Computed properties of Hf7NbIn4 (Cm)

Hf7NbIn4 was modelled from Ti2In (Cmcm) by replacing Ti by Nb, then replacing 87.5% of the Nb by Hf in an ordered pattern.

How was it computed?
r2SCAN: meta-GGA DFT, gave the structure
HSEsol: hybrid DFT, relaxed for itself
PBEsol: plane-wave DFT, relaxed for itself

Computing times, on virtual CPUs of a shared AMD EPYC server
Method | k-points | One run
r2SCAN | 6×6×5 | 2.5 min on 2 CPUs
PBEsol | 6×6×5 | 3.5 min on 1 CPU
HSEsol | 6×6×5 | 2.3 min on 12 CPUs
One run is the wall time to compute the 12-atom cell from scratch, at fixed geometry with those k-points, plus any analysis of its bands, orbitals and charges, which differs between methods.

HSEsol tends to make a metal's bands too wide and its moments too large, so a GGA is often nearer to measurement. HSEsol is HSE06's screened hybrid on PBEsol in place of PBE. The density of states is a broadened average over interpolated bands, and can be 20% or more from the value at the Fermi level itself.

Where are the atoms?
data_Hf7NbIn4
_symmetry_space_group_name_H-M 'Cm'
_symmetry_Int_Tables_number 8
_cell_length_a 8.152
_cell_length_b 8.921
_cell_length_c 7.335
_cell_angle_alpha 90
_cell_angle_beta 106.12
_cell_angle_gamma 90
loop_
_atom_site_label
_atom_site_fract_x
_atom_site_fract_y
_atom_site_fract_z
Hf1 0.083 0.2518 0.8325
Hf2 0.6629 0 0.1705
Hf3 0.172 0 0.1683
Hf4 0.2491 0.2504 0.4967
Nb1 0.5002 0 0.5005
Hf5 0.0014 0 0.5056
In1 0.4194 0.2526 0.1777
In2 0.8292 0 0.8218
In3 0.3311 0 0.8196

What is known of its stability?
At 0 K, PBEsol finds no imaginary vibration at the zone centre.

What does the calculation predict?
Property | r2SCAN | HSEsol | PBEsol
Formation energy (eV/atom) | −0.196 | n/a | −0.173
Volume per atom (Å³) | 21.35 | 20.90 | 20.78
Bulk modulus (GPa) | 115 | n/a | 117
Density of states within 0.4 eV of E_F (states/eV per atom) | 0.71 | 0.54 | 0.78
Shear modulus (GPa) | 51 | n/a | 49
Debye temperature from elasticity (K) | 251 | n/a | 244

It has no band gap in r2SCAN, and the states at the Fermi level are mainly Hf d. It has none in HSEsol either.